Relaxed structures: Sc3ZnO

One point defect at a time was put into Sc3ZnO: O vacancy; Zn vacancy; Ar interstitial. The perfect cell has 40 atoms. Its lattice was held, and the atoms relaxed.

A neutral O vacancy in Sc3ZnO (Pm-3m), 40-atom cell, relaxed in r2SCAN (our DFT code):
{"group": "Pm-3m", "cell": {"a": 8.692}, "sites": [["O", "1b", 0.5, 0.5, 0.5], ["O", "3c", 0, 0.5, 0.5], ["O", "3d", 0, 0, 0.5], ["Sc", "6e", 0, 0, 0.2514], ["Sc", "6f", 0.2504, 0.5, 0.5], ["Sc", "12h", 0, 0.2502, 0.5], ["Zn", "8g", 0.2501, 0.2501, 0.2501]]}

A neutral O vacancy in Sc3ZnO (Pm-3m), 40-atom cell, relaxed in PBEsol (our DFT code):
{"group": "Pm-3m", "cell": {"a": 8.623}, "sites": [["O", "1b", 0.5, 0.5, 0.5], ["O", "3c", 0, 0.5, 0.5], ["O", "3d", 0, 0, 0.5], ["Sc", "6e", 0, 0, 0.2512], ["Sc", "6f", 0.2504, 0.5, 0.5], ["Sc", "12h", 0, 0.2501, 0.5], ["Zn", "8g", 0.2501, 0.2501, 0.2501]]}

A neutral O vacancy in Sc3ZnO (Pm-3m), 40-atom cell, relaxed in r2SCAN+rVV10 (our DFT code):
{"group": "Pm-3m", "cell": {"a": 8.667}, "sites": [["O", "1b", 0.5, 0.5, 0.5], ["O", "3c", 0, 0.5, 0.5], ["O", "3d", 0, 0, 0.5], ["Sc", "6e", 0, 0, 0.2512], ["Sc", "6f", 0.2504, 0.5, 0.5], ["Sc", "12h", 0, 0.2501, 0.5], ["Zn", "8g", 0.2501, 0.2501, 0.2501]]}

A neutral Zn vacancy in Sc3ZnO (Pm-3m), 40-atom cell, relaxed in r2SCAN (our DFT code):
{"group": "Pm-3m", "cell": {"a": 8.692}, "sites": [["O", "8g", 0.2492, 0.2492, 0.2492], ["Sc", "12i", 0, 0.2533, 0.2533], ["Sc", "12j", 0.2508, 0.2508, 0.5], ["Zn", "1b", 0.5, 0.5, 0.5], ["Zn", "3c", 0, 0.5, 0.5], ["Zn", "3d", 0, 0, 0.5]]}

A neutral Zn vacancy in Sc3ZnO (Pm-3m), 40-atom cell, relaxed in PBEsol (our DFT code):
{"group": "Pm-3m", "cell": {"a": 8.623}, "sites": [["O", "8g", 0.2492, 0.2492, 0.2492], ["Sc", "12i", 0, 0.2537, 0.2537], ["Sc", "12j", 0.2509, 0.2509, 0.5], ["Zn", "1b", 0.5, 0.5, 0.5], ["Zn", "3c", 0, 0.5, 0.5], ["Zn", "3d", 0, 0, 0.5]]}

A neutral Zn vacancy in Sc3ZnO (Pm-3m), 40-atom cell, relaxed in r2SCAN+rVV10 (our DFT code):
{"group": "Pm-3m", "cell": {"a": 8.667}, "sites": [["O", "8g", 0.2492, 0.2492, 0.2492], ["Sc", "12i", 0, 0.2532, 0.2532], ["Sc", "12j", 0.2508, 0.2508, 0.5], ["Zn", "1b", 0.5, 0.5, 0.5], ["Zn", "3c", 0, 0.5, 0.5], ["Zn", "3d", 0, 0, 0.5]]}

A neutral Zn vacancy in Sc3ZnO (Pm-3m), 40-atom cell, relaxed in LDA (CP2K):
{"group": "Pm-3m", "cell": {"a": 8.522}, "sites": [["O", "8g", 0.2493, 0.2493, 0.2493], ["Sc", "12i", 0, 0.2541, 0.2541], ["Sc", "12j", 0.251, 0.251, 0.5], ["Zn", "1b", 0.5, 0.5, 0.5], ["Zn", "3c", 0, 0.5, 0.5], ["Zn", "3d", 0, 0, 0.5]]}

A neutral Ar interstitial in Sc3ZnO (Pm-3m), 40-atom cell, relaxed in r2SCAN (our DFT code):
{"group": "P4mm", "cell": {"a": 8.692, "c": 8.692}, "sites": [["Ar", "1a", 0, 0, 0.2147], ["O", "4d", 0.2492, 0.2492, 0.2436], ["O", "4d", 0.2515, 0.2515, 0.7441], ["Sc", "4d", 0.2506, 0.2506, 0.9932], ["Sc", "4d", 0.2541, 0.2541, 0.4954], ["Sc", "4e", 0, 0.2573, 0.7412], ["Sc", "4e", 0, 0.2853, 0.2559], ["Sc", "4f", 0.2541, 0.5, 0.7471], ["Sc", "4f", 0.2611, 0.5, 0.2421], ["Zn", "1a", 0, 0, 0.5351], ["Zn", "1a", 0, 0, 0.9224], ["Zn", "1b", 0.5, 0.5, 0.4974], ["Zn", "1b", 0.5, 0.5, 0.9909], ["Zn", "2c", 0, 0.5, 0.5005], ["Zn", "2c", 0, 0.5, 0.9941]]}

A neutral Ar interstitial in Sc3ZnO (Pm-3m), 40-atom cell, relaxed in PBEsol (our DFT code):
{"group": "P4mm", "cell": {"a": 8.623, "c": 8.623}, "sites": [["Ar", "1a", 0, 0, 0.2128], ["O", "4d", 0.2497, 0.2497, 0.2439], ["O", "4d", 0.2512, 0.2512, 0.7443], ["Sc", "4d", 0.2502, 0.2502, 0.9934], ["Sc", "4d", 0.2548, 0.2548, 0.4955], ["Sc", "4e", 0, 0.2575, 0.7404], ["Sc", "4e", 0, 0.2832, 0.2571], ["Sc", "4f", 0.2539, 0.5, 0.7474], ["Sc", "4f", 0.2605, 0.5, 0.2414], ["Zn", "1a", 0, 0, 0.5334], ["Zn", "1a", 0, 0, 0.9217], ["Zn", "1b", 0.5, 0.5, 0.4975], ["Zn", "1b", 0.5, 0.5, 0.9908], ["Zn", "2c", 0, 0.5, 0.5007], ["Zn", "2c", 0, 0.5, 0.9944]]}

A neutral Ar interstitial in Sc3ZnO (Pm-3m), 40-atom cell, relaxed in r2SCAN+rVV10 (our DFT code):
{"group": "P4mm", "cell": {"a": 8.667, "c": 8.667}, "sites": [["Ar", "1a", 0, 0, 0.2149], ["O", "4d", 0.2492, 0.2492, 0.2436], ["O", "4d", 0.2514, 0.2514, 0.7442], ["Sc", "4d", 0.2503, 0.2503, 0.9933], ["Sc", "4d", 0.2542, 0.2542, 0.4953], ["Sc", "4e", 0, 0.2573, 0.741], ["Sc", "4e", 0, 0.2849, 0.2559], ["Sc", "4f", 0.2541, 0.5, 0.7472], ["Sc", "4f", 0.261, 0.5, 0.242], ["Zn", "1a", 0, 0, 0.5345], ["Zn", "1a", 0, 0, 0.9229], ["Zn", "1b", 0.5, 0.5, 0.4972], ["Zn", "1b", 0.5, 0.5, 0.9909], ["Zn", "2c", 0, 0.5, 0.5006], ["Zn", "2c", 0, 0.5, 0.994]]}
